Computed properties of Ca2IrInN (P4/mmm)

The starting structure is a calculated one from the Alexandria database (agm001614555).

Structure relaxed by r2SCAN in our DFT code. Relaxed separately: the hybrid HSE06 (our DFT code), PBEsol (our DFT code) and the machine-learned potential PET-OMat-S.

Computing times, on virtual CPUs of a shared AMD EPYC server
Method | k-points | One run
r2SCAN (our DFT code) | 8×8×10 | 42 s on 1 CPU
r2SCAN (VASP) | 8×8×10 | not given
PBEsol (our DFT code) | 8×8×10 | 27 s on 1 CPU
r2SCAN (our DFT code, second run) | 8×8×10 | 25 s on 1 CPU
mBEEF (VASP) | 8×8×10 | not given
HSE06 (our DFT code) | 7×7×8 | 34 s on 4 CPUs
PET-OMat-S | n/a | under 1 s on 1 CPU
One run is the wall time to compute the 5-atom cell from scratch, at fixed geometry with those k-points, plus any analysis of its bands, orbitals and charges, which differs between methods.

HSE06 tends to make a metal's bands too wide and its moments too large, so a GGA is often nearer to measurement. The density of states is a broadened average over interpolated bands, and can be 20% or more from the value at the Fermi level itself.

Property | r2SCAN | HSE06 | PBEsol | PET-OMat-S
Formation energy (eV/atom) | −0.653 | −0.515 | −0.603 | −0.583
Volume per atom (Å³) | 19.96 | 20.05 | 19.37 | 20.49
Bulk modulus (GPa) | n/a | 79 | 83 | 74
Density of states at E_F (states/eV per atom) | 0.47 | 0.46 | 0.49 | n/a
Shear modulus (GPa) | n/a | 34 | n/a | 33
Debye temperature from elasticity (K) | n/a | 277 | n/a | 276
Highest phonon at Γ (cm⁻¹) | n/a | 792 | 798 | 801

It has no band gap in r2SCAN. It has none in HSE06 either.

At 0 K, PBEsol finds a vibration that is very soft or unstable.

Tetragonal, P4/mmm (No. 123), with a = 5.129 Å, c = 3.794 Å
N 1b (0, 0, 1/2)
Ca 2e (0, 1/2, 1/2)
In 1c (1/2, 1/2, 0)
Ir 1a (0, 0, 0)